Computed properties of Cd4Hg4Te7Se (P3m1)

Cd4Hg4Te7Se was modelled from CdHgTe2 (P3m1; itself made from CdTe by substitution) by replacing 12.5% of the Te by Se in an ordered pattern.

How was it computed?
We optimised the atoms and lattice with plane-wave PBEsol in VASP, keeping the symmetry. For comparison we relaxed it with the machine-learned potential MACE-MPA-0.

Computing times, on virtual CPUs of a shared server
Method | k-points | One run
PBEsol (VASP) | 3×3×3 | 3.7 min on 2 CPUs
MACE-MPA-0 | n/a | under 1 s on 1 CPU
One run is the wall time to compute the 16-atom cell from scratch, at fixed geometry with those k-points, plus any analysis of its bands, orbitals and charges, which differs between methods.

Where are the atoms?
The crystal is trigonal (P3m1). Its primitive cell in POSCAR format:
Cd4Hg4Te7Se
1.0
0 0 7.4761
4.5628 7.903 0
-4.5628 7.903 0
Cd Se Te Hg
4 1 7 4
Direct
0.4962 0.8468 0.8266
0.494 0.8333 0.3333
0.4962 0.3266 0.8266
0.4962 0.3266 0.3468
0.38 0.1667 0.6667
0.3756 0.1694 0.1653
0.3756 0.6653 0.6694
0.3756 0.6653 0.1653
0.8744 0.8383 0.8308
0.8707 0.8333 0.3333
0.8744 0.3308 0.8308
0.8744 0.3308 0.3383
0.0208 0.1667 0.6667
0.9986 0.1674 0.1663
0.9986 0.6663 0.6674
0.9986 0.6663 0.1663

What does the calculation predict?
Method | Formation energy (eV/atom) | Volume per atom (Å³) | Bulk modulus (GPa)
PBEsol | −0.265 | 33.70 | n/a
MACE-MPA-0 | −0.350 | 35.99 | 34

It has no band gap in PBEsol.

What is known of its stability?
At 0 K, MACE-MPA-0 finds no imaginary vibration in a supercell of 32 atoms.